Relaxed structures: Mg2PtPd

In Mg2PtPd, every Pd atom was replaced by Cu, Zn or Ag. Each began in the structure of Mg2PtPd, and the atoms and the lattice relaxed within its symmetry.

Mg2PtPd (Cmmm), relaxed in TM (VASP):
{"group": "Cmmm", "cell": {"a": 5.996, "b": 6.858, "c": 2.986}, "sites": [["Mg", "4e", 0.25, 0.25, 0], ["Pd", "2c", 0, 0.5, 0.5], ["Pt", "2d", 0, 0, 0.5]]}

Mg2PtPd (Cmmm), relaxed in r2SCAN+SOC (our DFT code):
{"group": "Cmmm", "cell": {"a": 6.035, "b": 6.851, "c": 2.998}, "sites": [["Mg", "4e", 0.25, 0.25, 0], ["Pd", "2c", 0, 0.5, 0.5], ["Pt", "2d", 0, 0, 0.5]]}

Mg2PtCu (P4/mmm), unstable to distortion according to a learned potential, relaxed in r2SCAN (our DFT code):
{"group": "P4/mmm", "cell": {"a": 4.532, "c": 2.989}, "sites": [["Cu", "1d", 0.5, 0.5, 0.5], ["Mg", "2f", 0, 0.5, 0], ["Pt", "1b", 0, 0, 0.5]]}

Mg2PtCu (P4/mmm), unstable to distortion according to a learned potential, relaxed in PBEsol (our DFT code):
{"group": "P4/mmm", "cell": {"a": 4.532, "c": 2.969}, "sites": [["Cu", "1d", 0.5, 0.5, 0.5], ["Mg", "2f", 0, 0.5, 0], ["Pt", "1b", 0, 0, 0.5]]}

Mg2PtCu (started in P4/mmm), unstable to distortion according to a learned potential, relaxed in TM (VASP):
{"group": "Cmmm", "cell": {"a": 6.38, "b": 6.381, "c": 2.967}, "sites": [["Cu", "2c", 0, 0.5, 0.5], ["Mg", "4e", 0.25, 0.25, 0], ["Pt", "2d", 0, 0, 0.5]]}

Mg2PtCu (started in P4/mmm), unstable to distortion according to a learned potential, relaxed in r2SCAN+SOC (our DFT code):
{"group": "Cmmm", "cell": {"a": 6.41, "b": 6.414, "c": 2.98}, "sites": [["Cu", "2c", 0, 0.5, 0.5], ["Mg", "4e", 0.25, 0.25, 0], ["Pt", "2d", 0, 0, 0.5]]}

Mg2PtZn (P4/mmm), unstable to distortion according to a learned potential, relaxed in r2SCAN (our DFT code):
{"group": "P4/mmm", "cell": {"a": 4.242, "c": 3.583}, "sites": [["Mg", "2f", 0, 0.5, 0], ["Pt", "1b", 0, 0, 0.5], ["Zn", "1d", 0.5, 0.5, 0.5]]}

Mg2PtZn (P4/mmm), unstable to distortion according to a learned potential, relaxed in PBEsol (our DFT code):
{"group": "P4/mmm", "cell": {"a": 4.223, "c": 3.586}, "sites": [["Mg", "2f", 0, 0.5, 0], ["Pt", "1b", 0, 0, 0.5], ["Zn", "1d", 0.5, 0.5, 0.5]]}

Mg2PtZn (P4/mmm), unstable to distortion according to a learned potential, relaxed in TM (VASP):
{"group": "P4/mmm", "cell": {"a": 4.196, "c": 3.604}, "sites": [["Mg", "2f", 0, 0.5, 0], ["Pt", "1b", 0, 0, 0.5], ["Zn", "1d", 0.5, 0.5, 0.5]]}

Mg2PtZn (started in P4/mmm), unstable to distortion according to a learned potential, relaxed in r2SCAN+SOC (our DFT code):
{"group": "Cmmm", "cell": {"a": 5.986, "b": 5.989, "c": 3.588}, "sites": [["Mg", "4e", 0.25, 0.25, 0], ["Pt", "2d", 0, 0, 0.5], ["Zn", "2c", 0, 0.5, 0.5]]}

Mg2PtZn (P4/mmm), unstable to distortion according to a learned potential, relaxed in HSE06 (our DFT code):
{"group": "P4/mmm", "cell": {"a": 4.183, "c": 3.74}, "sites": [["Mg", "2f", 0, 0.5, 0], ["Pt", "1b", 0, 0, 0.5], ["Zn", "1d", 0.5, 0.5, 0.5]]}

Mg2PtAg (started in Cmmm), relaxed in PBEsol (our DFT code) (doubtful: it relaxed to a cell whose proportions differ from the given one's by over 8%):
{"group": "P4/mmm", "cell": {"a": 4.648, "c": 3.028}, "sites": [["Ag", "1d", 0.5, 0.5, 0.5], ["Mg", "2f", 0, 0.5, 0], ["Pt", "1b", 0, 0, 0.5]]}

Mg2PtAg (started in Cmmm), relaxed in TM (VASP):
{"group": "P4/mmm", "cell": {"a": 4.637, "c": 3.03}, "sites": [["Ag", "1d", 0.5, 0.5, 0.5], ["Mg", "2f", 0, 0.5, 0], ["Pt", "1b", 0, 0, 0.5]]}

Mg2PtAg (started in Cmmm), relaxed in r2SCAN+SOC (our DFT code):
{"group": "P4/mmm", "cell": {"a": 4.66, "c": 3.039}, "sites": [["Ag", "1d", 0.5, 0.5, 0.5], ["Mg", "2f", 0, 0.5, 0], ["Pt", "1b", 0, 0, 0.5]]}

Mg2PtCu (Cmmm), held on the lattice of Mg2PtPd, relaxed in r2SCAN (our DFT code):
{"group": "Cmmm", "cell": {"a": 6.043, "b": 6.843, "c": 3.003}, "sites": [["Cu", "2c", 0, 0.5, 0.5], ["Mg", "4e", 0.25, 0.25, 0], ["Pt", "2d", 0, 0, 0.5]]}

Mg2PtCu (Cmmm), held on the lattice of Mg2PtPd, relaxed in PBEsol (our DFT code):
{"group": "Cmmm", "cell": {"a": 5.983, "b": 6.903, "c": 2.981}, "sites": [["Cu", "2c", 0, 0.5, 0.5], ["Mg", "4e", 0.25, 0.25, 0], ["Pt", "2d", 0, 0, 0.5]]}

Mg2PtCu (Cmmm), held on the lattice of Mg2PtPd, relaxed in TM (VASP):
{"group": "Cmmm", "cell": {"a": 5.996, "b": 6.858, "c": 2.986}, "sites": [["Cu", "2c", 0, 0.5, 0.5], ["Mg", "4e", 0.25, 0.25, 0], ["Pt", "2d", 0, 0, 0.5]]}

Mg2PtCu (Cmmm), held on the lattice of Mg2PtPd, relaxed in r2SCAN+SOC (our DFT code):
{"group": "Cmmm", "cell": {"a": 6.035, "b": 6.851, "c": 2.998}, "sites": [["Cu", "2c", 0, 0.5, 0.5], ["Mg", "4e", 0.25, 0.25, 0], ["Pt", "2d", 0, 0, 0.5]]}

Mg2PtCu (Cmmm), held on the lattice of Mg2PtPd, relaxed in HSE06 (our DFT code):
{"group": "Cmmm", "cell": {"a": 6.036, "b": 6.901, "c": 2.996}, "sites": [["Cu", "2c", 0, 0.5, 0.5], ["Mg", "4e", 0.25, 0.25, 0], ["Pt", "2d", 0, 0, 0.5]]}
